Relaxed structures: IrSn2

In IrSn2, every Sn atom was replaced by Ge, Cd or Sb. Each began in the structure of IrSn2, and the atoms and the lattice relaxed within its symmetry.

IrSn2 (Fm-3m), relaxed in WC (Quantum ESPRESSO):
{"group": "Fm-3m", "cell": {"a": 6.357}, "sites": [["Ir", "4a", 0, 0, 0], ["Sn", "8c", 0.25, 0.25, 0.25]]}

IrSn2 (Fm-3m), relaxed in MS0 (VASP):
{"group": "Fm-3m", "cell": {"a": 6.324}, "sites": [["Ir", "4a", 0, 0, 0], ["Sn", "8c", 0.25, 0.25, 0.25]]}

IrGe2 (Fm-3m), relaxed in WC (Quantum ESPRESSO):
{"group": "Fm-3m", "cell": {"a": 5.919}, "sites": [["Ge", "8c", 0.25, 0.25, 0.25], ["Ir", "4a", 0, 0, 0]]}

IrGe2 (Fm-3m), relaxed in MS0 (VASP):
{"group": "Fm-3m", "cell": {"a": 5.89}, "sites": [["Ge", "8c", 0.25, 0.25, 0.25], ["Ir", "4a", 0, 0, 0]]}

IrGe2 (Fm-3m), relaxed in r2SCAN+rVV10 (our DFT code):
{"group": "Fm-3m", "cell": {"a": 5.901}, "sites": [["Ge", "8c", 0.25, 0.25, 0.25], ["Ir", "4a", 0, 0, 0]]}

IrGe2 (Fm-3m), relaxed in LDA (SIESTA):
{"group": "Fm-3m", "cell": {"a": 5.89}, "sites": [["Ge", "8c", 0.25, 0.25, 0.25], ["Ir", "4a", 0, 0, 0]]}

IrCd2 (Fm-3m), relaxed in r2SCAN (our DFT code) (doubtful: two programs disagree under PBEsol):
{"group": "Fm-3m", "cell": {"a": 6.321}, "sites": [["Cd", "8c", 0.25, 0.25, 0.25], ["Ir", "4a", 0, 0, 0]]}

IrCd2 (Fm-3m), relaxed in WC (Quantum ESPRESSO):
{"group": "Fm-3m", "cell": {"a": 6.294}, "sites": [["Cd", "8c", 0.25, 0.25, 0.25], ["Ir", "4a", 0, 0, 0]]}

IrCd2 (Fm-3m), relaxed in MS0 (VASP):
{"group": "Fm-3m", "cell": {"a": 6.301}, "sites": [["Cd", "8c", 0.25, 0.25, 0.25], ["Ir", "4a", 0, 0, 0]]}

IrCd2 (Fm-3m), relaxed in r2SCAN+rVV10 (our DFT code):
{"group": "Fm-3m", "cell": {"a": 6.288}, "sites": [["Cd", "8c", 0.25, 0.25, 0.25], ["Ir", "4a", 0, 0, 0]]}

IrCd2 (Fm-3m), relaxed in LDA (SIESTA):
{"group": "Fm-3m", "cell": {"a": 6.226}, "sites": [["Cd", "8c", 0.25, 0.25, 0.25], ["Ir", "4a", 0, 0, 0]]}

IrSb2 (Fm-3m), relaxed in WC (Quantum ESPRESSO):
{"group": "Fm-3m", "cell": {"a": 6.438}, "sites": [["Ir", "4a", 0, 0, 0], ["Sb", "8c", 0.25, 0.25, 0.25]]}

IrSb2 (Fm-3m), relaxed in MS0 (VASP):
{"group": "Fm-3m", "cell": {"a": 6.406}, "sites": [["Ir", "4a", 0, 0, 0], ["Sb", "8c", 0.25, 0.25, 0.25]]}

IrSb2 (Fm-3m), relaxed in r2SCAN+rVV10 (our DFT code):
{"group": "Fm-3m", "cell": {"a": 6.432}, "sites": [["Ir", "4a", 0, 0, 0], ["Sb", "8c", 0.25, 0.25, 0.25]]}

IrSb2 (Fm-3m), relaxed in LDA (SIESTA):
{"group": "Fm-3m", "cell": {"a": 6.417}, "sites": [["Ir", "4a", 0, 0, 0], ["Sb", "8c", 0.25, 0.25, 0.25]]}

IrGe2 (Fm-3m), held on the lattice of IrSn2, relaxed in r2SCAN (our DFT code):
{"group": "Fm-3m", "cell": {"a": 6.368}, "sites": [["Ge", "8c", 0.25, 0.25, 0.25], ["Ir", "4a", 0, 0, 0]]}

IrGe2 (Fm-3m), held on the lattice of IrSn2, relaxed in PBEsol (our DFT code):
{"group": "Fm-3m", "cell": {"a": 6.348}, "sites": [["Ge", "8c", 0.25, 0.25, 0.25], ["Ir", "4a", 0, 0, 0]]}

IrGe2 (Fm-3m), held on the lattice of IrSn2, relaxed in WC (Quantum ESPRESSO):
{"group": "Fm-3m", "cell": {"a": 6.357}, "sites": [["Ge", "8c", 0.25, 0.25, 0.25], ["Ir", "4a", 0, 0, 0]]}

IrGe2 (Fm-3m), held on the lattice of IrSn2, relaxed in MS0 (VASP):
{"group": "Fm-3m", "cell": {"a": 6.324}, "sites": [["Ge", "8c", 0.25, 0.25, 0.25], ["Ir", "4a", 0, 0, 0]]}

IrGe2 (Fm-3m), held on the lattice of IrSn2, relaxed in r2SCAN+rVV10 (our DFT code):
{"group": "Fm-3m", "cell": {"a": 6.344}, "sites": [["Ge", "8c", 0.25, 0.25, 0.25], ["Ir", "4a", 0, 0, 0]]}

IrGe2 (Fm-3m), held on the lattice of IrSn2, relaxed in LDA (SIESTA):
{"group": "Fm-3m", "cell": {"a": 6.33}, "sites": [["Ge", "8c", 0.25, 0.25, 0.25], ["Ir", "4a", 0, 0, 0]]}
